MoReSn2Se8 (P3m1)

MoReSn2Se8 was derived from MoReSn2S8 (P3m1; itself made from MoS2 by substitution) by replacing S by Se.

Method
We optimised the atoms and lattice with plane-wave rev-vdW-DF2 in VASP, keeping the symmetry.

Computing times, on virtual CPUs of a shared server
Method | k-points | One run
rev-vdW-DF2 (VASP) | 10×10×1 | 3.1 min on 16 CPUs
One run is the wall time to compute the 12-atom cell from scratch, at fixed geometry with those k-points, plus any analysis of its bands, orbitals and charges, which differs between methods.

The density of states is a broadened average over interpolated bands, and can be 20% or more from the value at the Fermi level itself.

Structure
data_MoReSn2Se8
_symmetry_space_group_name_H-M 'P3m1'
_symmetry_Int_Tables_number 156
_cell_length_a 3.563
_cell_length_b 3.563
_cell_length_c 24.938
_cell_angle_alpha 90
_cell_angle_beta 90
_cell_angle_gamma 120
loop_
_atom_site_label
_atom_site_fract_x
_atom_site_fract_y
_atom_site_fract_z
Se1 0 0 0.7002
Se2 0.3333 0.6667 0.8025
Se3 0 0 0.5561
Se4 0.3333 0.6667 0.9467
Se5 0 0 0.1853
Se6 0.3333 0.6667 0.3091
Se7 0 0 0.0633
Se8 0.3333 0.6667 0.4371
Mo1 0 0 0.3729
Sn1 0 0 0.8749
Sn2 0.3333 0.6667 0.6275
Re1 0.3333 0.6667 0.1245

Properties
Method | Formation energy (eV/atom) | Volume per atom (Å³) | Density of states within 0.4 eV of E_F (states/eV per atom)
rev-vdW-DF2 | −0.165 | 22.85 | 0.43

It has no band gap in rev-vdW-DF2, and the states at the Fermi level are mainly Se p and Re d.